Relaxed structures: In4AlP2Sb3

Biaxial strain was applied to In4AlP2Sb3 in the (001) plane. Positive strain is tensile. Indices refer to the conventional cell of the ordered crystal (Imm2). On the tetragonal axes of the simpler crystal in which Al and In aren't told apart, (001) is of the type {001}. The atoms and the rest of the lattice relaxed, so that the only stress is the imposed one.

In4AlP2Sb3 (Imm2), relaxed in LDA (SIESTA):
{"group": "Imm2", "cell": {"a": 4.347, "b": 4.371, "c": 30.614}, "sites": [["Al", "2a", 0, 0, 0.0123], ["In", "2a", 0, 0, 0.1864], ["In", "2a", 0, 0, 0.408], ["In", "2a", 0, 0, 0.5959], ["In", "2a", 0, 0, 0.7971], ["P", "2b", 0, 0.5, 0.1412], ["P", "2b", 0, 0.5, 0.5504], ["Sb", "2b", 0, 0.5, 0.3528], ["Sb", "2b", 0, 0.5, 0.742], ["Sb", "2b", 0, 0.5, 0.9638]]}

In4AlP2Sb3 (Imm2), -1% biaxial strain in the (001) plane, relaxed in r2SCAN (VASP):
{"group": "Imm2", "cell": {"a": 4.336, "b": 4.365, "c": 31.316}, "sites": [["Al", "2a", 0, 0, 0.0124], ["In", "2a", 0, 0, 0.1862], ["In", "2a", 0, 0, 0.4081], ["In", "2a", 0, 0, 0.5959], ["In", "2a", 0, 0, 0.7971], ["P", "2b", 0, 0.5, 0.1412], ["P", "2b", 0, 0.5, 0.5504], ["Sb", "2b", 0, 0.5, 0.3528], ["Sb", "2b", 0, 0.5, 0.742], ["Sb", "2b", 0, 0.5, 0.9639]]}

In4AlP2Sb3 (Imm2), -1% biaxial strain in the (001) plane, relaxed in PBEsol (VASP):
{"group": "Imm2", "cell": {"a": 4.321, "b": 4.35, "c": 31.14}, "sites": [["Al", "2b", 0, 0.5, 0.0126], ["In", "2b", 0, 0.5, 0.1861], ["In", "2b", 0, 0.5, 0.408], ["In", "2b", 0, 0.5, 0.5959], ["In", "2b", 0, 0.5, 0.797], ["P", "2a", 0, 0, 0.1412], ["P", "2a", 0, 0, 0.5506], ["Sb", "2a", 0, 0, 0.3528], ["Sb", "2a", 0, 0, 0.7419], ["Sb", "2a", 0, 0, 0.9639]]}

In4AlP2Sb3 (Imm2), -1% biaxial strain in the (001) plane, relaxed in LDA (SIESTA):
{"group": "Imm2", "cell": {"a": 4.303, "b": 4.326, "c": 30.964}, "sites": [["Al", "2a", 0, 0, 0.0121], ["In", "2a", 0, 0, 0.1866], ["In", "2a", 0, 0, 0.4079], ["In", "2a", 0, 0, 0.596], ["In", "2a", 0, 0, 0.7972], ["P", "2b", 0, 0.5, 0.1414], ["P", "2b", 0, 0.5, 0.5504], ["Sb", "2b", 0, 0.5, 0.3528], ["Sb", "2b", 0, 0.5, 0.7422], ["Sb", "2b", 0, 0.5, 0.9635]]}

In4AlP2Sb3 (Imm2), -0.5% biaxial strain in the (001) plane, relaxed in r2SCAN (VASP):
{"group": "Imm2", "cell": {"a": 4.358, "b": 4.388, "c": 31.152}, "sites": [["Al", "2b", 0, 0.5, 0.0125], ["In", "2b", 0, 0.5, 0.1861], ["In", "2b", 0, 0.5, 0.4081], ["In", "2b", 0, 0.5, 0.5959], ["In", "2b", 0, 0.5, 0.7971], ["P", "2a", 0, 0, 0.1411], ["P", "2a", 0, 0, 0.5505], ["Sb", "2a", 0, 0, 0.3529], ["Sb", "2a", 0, 0, 0.7419], ["Sb", "2a", 0, 0, 0.964]]}

In4AlP2Sb3 (Imm2), -0.5% biaxial strain in the (001) plane, relaxed in PBEsol (VASP):
{"group": "Imm2", "cell": {"a": 4.343, "b": 4.372, "c": 30.967}, "sites": [["Al", "2b", 0, 0.5, 0.0127], ["In", "2b", 0, 0.5, 0.186], ["In", "2b", 0, 0.5, 0.4081], ["In", "2b", 0, 0.5, 0.5959], ["In", "2b", 0, 0.5, 0.797], ["P", "2a", 0, 0, 0.1411], ["P", "2a", 0, 0, 0.5506], ["Sb", "2a", 0, 0, 0.3528], ["Sb", "2a", 0, 0, 0.7419], ["Sb", "2a", 0, 0, 0.964]]}

In4AlP2Sb3 (Imm2), -0.5% biaxial strain in the (001) plane, relaxed in LDA (SIESTA):
{"group": "Imm2", "cell": {"a": 4.325, "b": 4.348, "c": 30.791}, "sites": [["Al", "2a", 0, 0, 0.0122], ["In", "2a", 0, 0, 0.1865], ["In", "2a", 0, 0, 0.408], ["In", "2a", 0, 0, 0.5959], ["In", "2a", 0, 0, 0.7972], ["P", "2b", 0, 0.5, 0.1413], ["P", "2b", 0, 0.5, 0.5504], ["Sb", "2b", 0, 0.5, 0.3528], ["Sb", "2b", 0, 0.5, 0.7421], ["Sb", "2b", 0, 0.5, 0.9637]]}

In4AlP2Sb3 (Imm2), +0.5% biaxial strain in the (001) plane, relaxed in r2SCAN (VASP):
{"group": "Imm2", "cell": {"a": 4.402, "b": 4.432, "c": 30.817}, "sites": [["Al", "2b", 0, 0.5, 0.0126], ["In", "2b", 0, 0.5, 0.1859], ["In", "2b", 0, 0.5, 0.4083], ["In", "2b", 0, 0.5, 0.5958], ["In", "2b", 0, 0.5, 0.797], ["P", "2a", 0, 0, 0.1409], ["P", "2a", 0, 0, 0.5505], ["Sb", "2a", 0, 0, 0.3529], ["Sb", "2a", 0, 0, 0.7418], ["Sb", "2a", 0, 0, 0.9643]]}

In4AlP2Sb3 (Imm2), +0.5% biaxial strain in the (001) plane, relaxed in PBEsol (VASP):
{"group": "Imm2", "cell": {"a": 4.386, "b": 4.416, "c": 30.615}, "sites": [["Al", "2a", 0, 0, 0.0129], ["In", "2a", 0, 0, 0.1858], ["In", "2a", 0, 0, 0.4082], ["In", "2a", 0, 0, 0.5958], ["In", "2a", 0, 0, 0.7969], ["P", "2b", 0, 0.5, 0.1409], ["P", "2b", 0, 0.5, 0.5507], ["Sb", "2b", 0, 0.5, 0.3529], ["Sb", "2b", 0, 0.5, 0.7417], ["Sb", "2b", 0, 0.5, 0.9643]]}

In4AlP2Sb3 (Imm2), +0.5% biaxial strain in the (001) plane, relaxed in LDA (SIESTA):
{"group": "Imm2", "cell": {"a": 4.369, "b": 4.392, "c": 30.441}, "sites": [["Al", "2b", 0, 0.5, 0.0124], ["In", "2b", 0, 0.5, 0.1863], ["In", "2b", 0, 0.5, 0.4081], ["In", "2b", 0, 0.5, 0.5958], ["In", "2b", 0, 0.5, 0.7971], ["P", "2a", 0, 0, 0.1411], ["P", "2a", 0, 0, 0.5504], ["Sb", "2a", 0, 0, 0.3528], ["Sb", "2a", 0, 0, 0.742], ["Sb", "2a", 0, 0, 0.9639]]}

In4AlP2Sb3 (Imm2), +1% biaxial strain in the (001) plane, relaxed in r2SCAN (VASP):
{"group": "Imm2", "cell": {"a": 4.424, "b": 4.454, "c": 30.648}, "sites": [["Al", "2a", 0, 0, 0.0127], ["In", "2a", 0, 0, 0.1858], ["In", "2a", 0, 0, 0.4083], ["In", "2a", 0, 0, 0.5957], ["In", "2a", 0, 0, 0.797], ["P", "2b", 0, 0.5, 0.1408], ["P", "2b", 0, 0.5, 0.5505], ["Sb", "2b", 0, 0.5, 0.3529], ["Sb", "2b", 0, 0.5, 0.7417], ["Sb", "2b", 0, 0.5, 0.9644]]}

In4AlP2Sb3 (Imm2), +1% biaxial strain in the (001) plane, relaxed in PBEsol (VASP):
{"group": "Imm2", "cell": {"a": 4.408, "b": 4.438, "c": 30.436}, "sites": [["Al", "2a", 0, 0, 0.013], ["In", "2a", 0, 0, 0.1856], ["In", "2a", 0, 0, 0.4083], ["In", "2a", 0, 0, 0.5957], ["In", "2a", 0, 0, 0.7969], ["P", "2b", 0, 0.5, 0.1408], ["P", "2b", 0, 0.5, 0.5507], ["Sb", "2b", 0, 0.5, 0.3529], ["Sb", "2b", 0, 0.5, 0.7416], ["Sb", "2b", 0, 0.5, 0.9644]]}

In4AlP2Sb3 (Imm2), +1% biaxial strain in the (001) plane, relaxed in LDA (SIESTA):
{"group": "Imm2", "cell": {"a": 4.39, "b": 4.414, "c": 30.264}, "sites": [["Al", "2b", 0, 0.5, 0.0125], ["In", "2b", 0, 0.5, 0.1861], ["In", "2b", 0, 0.5, 0.4082], ["In", "2b", 0, 0.5, 0.5958], ["In", "2b", 0, 0.5, 0.7971], ["P", "2a", 0, 0, 0.141], ["P", "2a", 0, 0, 0.5504], ["Sb", "2a", 0, 0, 0.3529], ["Sb", "2a", 0, 0, 0.7419], ["Sb", "2a", 0, 0, 0.964]]}

In4AlP2Sb3 (Imm2), +1% biaxial strain in the (001) plane, other dimensions held, relaxed in r2SCAN (VASP):
{"group": "Imm2", "cell": {"a": 4.424, "b": 4.454, "c": 30.985}, "sites": [["Al", "2b", 0, 0.5, 0.0125], ["In", "2b", 0, 0.5, 0.186], ["In", "2b", 0, 0.5, 0.4082], ["In", "2b", 0, 0.5, 0.5958], ["In", "2b", 0, 0.5, 0.797], ["P", "2a", 0, 0, 0.1409], ["P", "2a", 0, 0, 0.5505], ["Sb", "2a", 0, 0, 0.3529], ["Sb", "2a", 0, 0, 0.7418], ["Sb", "2a", 0, 0, 0.9642]]}

In4AlP2Sb3 (Imm2), +1% biaxial strain in the (001) plane, other dimensions held, relaxed in PBEsol (VASP):
{"group": "Imm2", "cell": {"a": 4.408, "b": 4.438, "c": 30.792}, "sites": [["Al", "2b", 0, 0.5, 0.0128], ["In", "2b", 0, 0.5, 0.1859], ["In", "2b", 0, 0.5, 0.4082], ["In", "2b", 0, 0.5, 0.5958], ["In", "2b", 0, 0.5, 0.7969], ["P", "2a", 0, 0, 0.1409], ["P", "2a", 0, 0, 0.5507], ["Sb", "2a", 0, 0, 0.3529], ["Sb", "2a", 0, 0, 0.7418], ["Sb", "2a", 0, 0, 0.9642]]}

In4AlP2Sb3 (Imm2), +1% biaxial strain in the (001) plane, other dimensions held, relaxed in LDA (SIESTA):
{"group": "Imm2", "cell": {"a": 4.39, "b": 4.414, "c": 30.618}, "sites": [["Al", "2a", 0, 0, 0.0123], ["In", "2a", 0, 0, 0.1863], ["In", "2a", 0, 0, 0.4081], ["In", "2a", 0, 0, 0.5959], ["In", "2a", 0, 0, 0.7971], ["P", "2b", 0, 0.5, 0.1412], ["P", "2b", 0, 0.5, 0.5505], ["Sb", "2b", 0, 0.5, 0.3528], ["Sb", "2b", 0, 0.5, 0.742], ["Sb", "2b", 0, 0.5, 0.9638]]}
